Relaxed structures: LaTaN2O

A uniaxial stress strained LaTaN2O along [010]. Positive strain is tensile. Indices refer to the conventional cell of the ordered crystal (Fmmm). On the tetragonal axes of the simpler crystal in which N and O aren't told apart, [010] is of the type <110>. The atoms and the rest of the lattice relaxed, so that the only stress is the imposed one.

LaTaN2O (Fmmm), -2% uniaxial strain along [010], relaxed in r2SCAN (VASP):
{"group": "Fmmm", "cell": {"a": 7.871, "b": 7.95, "c": 8.316}, "sites": [["La", "8i", 0, 0, 0.2548], ["N", "8f", 0.25, 0.25, 0.25], ["N", "8h", 0, 0.1854, 0.5], ["O", "8g", 0.1869, 0, 0], ["Ta", "8e", 0.25, 0.25, 0]]}

LaTaN2O (Fmmm), -2% uniaxial strain along [010], relaxed in PBEsol (VASP):
{"group": "Fmmm", "cell": {"a": 7.814, "b": 7.891, "c": 8.291}, "sites": [["La", "8i", 0, 0, 0.2544], ["N", "8f", 0.25, 0.25, 0.25], ["N", "8h", 0, 0.1817, 0.5], ["O", "8g", 0.1835, 0, 0], ["Ta", "8e", 0.25, 0.25, 0]]}

LaTaN2O (Fmmm), -1% uniaxial strain along [010], relaxed in r2SCAN (VASP):
{"group": "Fmmm", "cell": {"a": 7.932, "b": 7.952, "c": 8.295}, "sites": [["La", "8i", 0, 0, 0.2544], ["N", "8f", 0.25, 0.25, 0.25], ["N", "8g", 0.1874, 0, 0.5], ["O", "8h", 0, 0.1878, 0], ["Ta", "8e", 0.25, 0.25, 0]]}

LaTaN2O (Fmmm), -1% uniaxial strain along [010], relaxed in PBEsol (VASP):
{"group": "Fmmm", "cell": {"a": 7.873, "b": 7.894, "c": 8.271}, "sites": [["La", "8i", 0, 0, 0.254], ["N", "8f", 0.25, 0.25, 0.25], ["N", "8g", 0.1839, 0, 0.5], ["O", "8h", 0, 0.1842, 0], ["Ta", "8e", 0.25, 0.25, 0]]}

LaTaN2O (Fmmm), +1% uniaxial strain along [010], relaxed in r2SCAN (VASP):
{"group": "Fmmm", "cell": {"a": 7.9, "b": 8.112, "c": 8.252}, "sites": [["La", "8i", 0, 0, 0.2537], ["N", "8f", 0.25, 0.25, 0.25], ["N", "8g", 0.191, 0, 0.5], ["O", "8h", 0, 0.1895, 0], ["Ta", "8e", 0.25, 0.25, 0]]}

LaTaN2O (Fmmm), +1% uniaxial strain along [010], relaxed in PBEsol (VASP):
{"group": "Fmmm", "cell": {"a": 7.84, "b": 8.053, "c": 8.231}, "sites": [["La", "8i", 0, 0, 0.2533], ["N", "8f", 0.25, 0.25, 0.25], ["N", "8g", 0.1877, 0, 0.5], ["O", "8h", 0, 0.1857, 0], ["Ta", "8e", 0.25, 0.25, 0]]}

LaTaN2O (Fmmm), +2% uniaxial strain along [010], relaxed in r2SCAN (VASP):
{"group": "Fmmm", "cell": {"a": 7.885, "b": 8.193, "c": 8.231}, "sites": [["La", "8i", 0, 0, 0.2534], ["N", "8f", 0.25, 0.25, 0.25], ["N", "8g", 0.1925, 0, 0.5], ["O", "8h", 0, 0.1903, 0], ["Ta", "8e", 0.25, 0.25, 0]]}

LaTaN2O (Fmmm), +2% uniaxial strain along [010], relaxed in PBEsol (VASP):
{"group": "Fmmm", "cell": {"a": 7.824, "b": 8.133, "c": 8.211}, "sites": [["La", "8i", 0, 0, 0.253], ["N", "8f", 0.25, 0.25, 0.25], ["N", "8g", 0.1893, 0, 0.5], ["O", "8h", 0, 0.1864, 0], ["Ta", "8e", 0.25, 0.25, 0]]}

LaTaN2O (Fmmm), +2% uniaxial strain along [010], other dimensions held, relaxed in r2SCAN (VASP):
{"group": "Fmmm", "cell": {"a": 7.916, "b": 8.193, "c": 8.273}, "sites": [["La", "8i", 0, 0, 0.2537], ["N", "8f", 0.25, 0.25, 0.25], ["N", "8g", 0.1924, 0, 0.5], ["O", "8h", 0, 0.1907, 0], ["Ta", "8e", 0.25, 0.25, 0]]}

LaTaN2O (Fmmm), +2% uniaxial strain along [010], other dimensions held, relaxed in PBEsol (VASP):
{"group": "Fmmm", "cell": {"a": 7.856, "b": 8.133, "c": 8.251}, "sites": [["La", "8i", 0, 0, 0.2534], ["N", "8f", 0.25, 0.25, 0.25], ["N", "8g", 0.1892, 0, 0.5], ["O", "8h", 0, 0.1868, 0], ["Ta", "8e", 0.25, 0.25, 0]]}
